Relaxed structures: HfZrS2Te2

The amount of Bi in a sheet of HfZrS2Te2 was varied, by putting it in place of one Te atom (next to 2 Hf and 1 Zr) in cells of 36, 24 and 12 atoms. In each cell the atoms and the in-plane lattice relaxed.

A sheet of HfZrS2Te2, relaxed in r2SCAN:
6
Lattice="6.6296 0 0 0 3.8519 0 0 0 16.7292" pbc="T T F"
Te 5.513 1.926 6.543
S 2.227 0 7.008
Hf 0.101 0 8.367
Zr 3.238 1.926 8.351
S 1.041 1.926 9.704
Te 4.454 0 10.186

A sheet of HfZrS2Te2, relaxed in PBEsol:
6
Lattice="6.4926 0 0 0 3.7499 0 0 0 16.7292" pbc="T T F"
Te 5.392 1.875 6.517
S 2.183 0 6.974
Zr 3.166 1.875 8.35
Hf 0.099 0 8.369
S 1.022 1.875 9.737
Te 4.368 0 10.213

Bi substituting for Te (next to 2 Hf and 1 Zr) in a sheet of HfZrS2Te2, 8.33% Bi, relaxed in r2SCAN:
36
Lattice="6.6523 11.4075 0 -13.3046 0 0 0 0 16.7292" pbc="T T F"
Bi -7.821 1.901 6.356
Te -1.124 1.901 6.533
Te -7.781 5.565 6.522
Te -1.129 5.737 6.519
Te 5.523 9.473 6.519
Te -1.129 9.645 6.522
S -11.077 -0.001 6.997
S -4.431 0.027 7.025
S -11.077 3.804 6.997
S -4.431 3.776 7.025
S -4.428 7.599 6.979
S 2.225 7.611 6.979
Zr -3.407 5.692 8.342
Zr 3.224 5.704 8.347
Hf -6.553 7.578 8.341
Hf 0.1 7.632 8.341
Zr -3.428 9.506 8.347
Zr 3.246 9.518 8.342
Hf -13.191 0.002 8.361
Hf -6.539 0.033 8.447
Zr -10.042 1.901 8.385
Zr -3.382 1.901 8.375
Hf -6.539 3.769 8.447
Hf 0.113 3.801 8.361
S 1.028 1.901 9.718
S -5.591 5.708 9.724
S 1.043 5.731 9.702
S -5.609 9.479 9.702
S 1.062 9.502 9.724
S -5.563 1.901 9.79
Te -8.845 3.82 10.224
Te -2.161 3.821 10.199
Te -8.817 7.602 10.17
Te -2.165 7.608 10.17
Te -2.192 11.39 10.224
Te 4.491 11.389 10.199

Bi substituting for Te (next to 2 Hf and 1 Zr) in a sheet of HfZrS2Te2, 8.33% Bi, relaxed in PBEsol:
36
Lattice="6.5139 10.9945 0 -13.0279 0 0 0 0 16.7292" pbc="T T F"
Bi -7.679 1.832 6.322
Te -1.11 5.566 6.448
Te -7.624 9.093 6.448
Te -1.115 1.832 6.48
Te -7.625 5.213 6.471
Te -1.111 9.447 6.471
S -4.336 7.341 6.91
S 2.178 7.318 6.91
S -10.854 0.029 6.96
S -4.358 0.037 6.995
S -10.854 3.635 6.96
S -4.358 3.628 6.995
Hf 0.092 3.667 8.348
Zr -3.323 5.498 8.315
Zr 3.145 5.485 8.344
Hf -6.407 7.31 8.313
Hf 0.107 7.35 8.313
Zr -3.369 9.174 8.344
Zr 3.191 9.162 8.315
Hf -6.422 10.992 8.348
Zr -3.29 1.832 8.381
Hf -6.366 0.025 8.516
Zr -9.898 1.832 8.464
Hf -6.366 3.64 8.516
S 1.014 5.536 9.733
S -5.5 9.124 9.733
S 0.969 1.832 9.781
S -5.448 5.524 9.776
S 1.066 9.135 9.776
S -5.407 1.832 9.885
Te -2.105 3.701 10.231
Te -8.618 7.322 10.182
Te -2.104 7.337 10.182
Te 4.409 10.958 10.231
Te -8.658 3.691 10.281
Te -2.144 10.968 10.281

Bi substituting for Te (next to 2 Hf and 1 Zr) in a sheet of HfZrS2Te2, 12.5% Bi, relaxed in r2SCAN:
24
Lattice="-6.667 7.5523 0 -6.667 -7.5523 0 0 0 16.7292" pbc="T T F"
Bi -7.835 1.888 6.341
Te -7.802 -5.664 6.503
Te -7.804 -1.76 6.518
Te -7.804 5.536 6.518
S -4.441 -3.765 6.978
S -11.108 -0.011 6.978
S -4.448 0.013 7.017
S -4.448 3.763 7.017
Hf -6.549 -3.77 8.339
Hf -13.216 -0.007 8.339
Zr -10.098 -1.895 8.359
Zr -3.43 -1.881 8.359
Hf -6.557 0.028 8.443
Zr -10.07 1.888 8.366
Zr -3.39 1.888 8.357
Hf -6.557 3.748 8.443
S -5.636 -5.664 9.697
S -5.609 -1.9 9.737
S -5.609 5.677 9.737
S -5.569 1.888 9.782
Te -8.823 -3.768 10.183
Te -8.858 -0.005 10.222
Te -2.156 -0.008 10.183
Te -8.858 3.781 10.222

Bi substituting for Te (next to 2 Hf and 1 Zr) in a sheet of HfZrS2Te2, 12.5% Bi, relaxed in PBEsol:
24
Lattice="-6.5139 7.3129 0 -6.5139 -7.3129 0 0 0 16.7292" pbc="T T F"
Bi -7.666 1.828 6.306
Te -7.629 -5.485 6.443
Te -7.629 -1.639 6.47
Te -7.629 5.295 6.47
S -4.331 -3.659 6.933
S -10.845 0.002 6.933
S -4.359 0.012 6.981
S -4.359 3.644 6.981
Hf -6.409 -3.646 8.313
Hf -12.923 -0.011 8.313
Zr -3.299 1.828 8.345
Zr -9.865 -1.829 8.354
Zr -3.352 -1.828 8.354
Zr -9.88 1.828 8.404
Hf -6.392 0.022 8.476
Hf -6.392 3.635 8.476
S -5.526 -5.485 9.732
S -5.474 -1.854 9.779
S -5.414 1.828 9.84
S -5.474 5.511 9.779
Te -8.603 -3.648 10.208
Te -2.089 -0.008 10.208
Te -8.654 -0.01 10.268
Te -8.654 3.666 10.268

Bi substituting for Te (next to 2 Hf and 1 Zr) in a sheet of HfZrS2Te2, 25% Bi, relaxed in r2SCAN:
12
Lattice="6.6817 3.7298 0 -6.6817 3.7298 0 0 0 16.7292" pbc="T T F"
Bi -1.186 5.595 6.314
Te -1.14 1.865 6.486
S -4.469 3.712 6.996
S 2.212 3.748 6.996
Zr 3.28 1.865 8.364
Hf -6.557 3.723 8.417
Hf 0.125 3.737 8.417
Zr 3.263 5.595 8.36
S 1.057 1.865 9.753
S 1.083 5.595 9.775
Te -2.175 3.727 10.219
Te 4.507 3.732 10.219

Bi substituting for Te (next to 2 Hf and 1 Zr) in a sheet of HfZrS2Te2, 25% Bi, relaxed in PBEsol:
12
Lattice="6.5456 3.5527 0 -6.5456 3.5527 0 0 0 16.7292" pbc="T T F"
Bi -1.165 5.329 6.279
Te -1.129 1.776 6.445
S -4.394 3.533 6.928
S 2.152 3.573 6.928
Zr 3.187 5.329 8.348
Zr 3.188 1.776 8.352
Hf -6.426 3.546 8.406
Hf 0.12 3.56 8.406
S 1.068 1.776 9.804
S 1.09 5.329 9.826
Te -2.119 3.553 10.298
Te 4.427 3.552 10.298
